Relaxed structures: LaTiNO2

In LaTiNO2, every Ti atom was replaced by Zr or Hf. Each began in the structure of LaTiNO2, and the atoms and the lattice relaxed within its symmetry.

LaHfNO2 (Pmma), unstable to distortion according to a learned potential, relaxed in r2SCAN:
{"group": "Pmma", "cell": {"a": 5.942, "b": 3.978, "c": 5.974}, "sites": [["Hf", "2f", 0.25, 0.5, 0.264], ["La", "2e", 0.25, 0, 0.7748], ["N", "2d", 0, 0.5, 0.5], ["O", "2b", 0, 0.5, 0], ["O", "2e", 0.25, 0, 0.1871]]}

LaHfNO2 (Pmma), unstable to distortion according to a learned potential, relaxed in PBEsol:
{"group": "Pmma", "cell": {"a": 5.916, "b": 3.948, "c": 5.953}, "sites": [["Hf", "2f", 0.25, 0.5, 0.2633], ["La", "2e", 0.25, 0, 0.7748], ["N", "2d", 0, 0.5, 0.5], ["O", "2b", 0, 0.5, 0], ["O", "2e", 0.25, 0, 0.1831]]}

LaHfNO2 (Pmma), held on the lattice of LaTiNO2, relaxed in r2SCAN:
{"group": "Pmma", "cell": {"a": 5.619, "b": 3.852, "c": 5.68}, "sites": [["Hf", "2f", 0.25, 0.5, 0.2566], ["La", "2e", 0.25, 0, 0.757], ["N", "2d", 0, 0.5, 0.5], ["O", "2b", 0, 0.5, 0], ["O", "2e", 0.25, 0, 0.1853]]}

LaHfNO2 (Pmma), held on the lattice of LaTiNO2, relaxed in PBEsol:
{"group": "Pmma", "cell": {"a": 5.582, "b": 3.827, "c": 5.644}, "sites": [["Hf", "2f", 0.25, 0.5, 0.2558], ["La", "2e", 0.25, 0, 0.756], ["N", "2d", 0, 0.5, 0.5], ["O", "2b", 0, 0.5, 0], ["O", "2e", 0.25, 0, 0.1809]]}
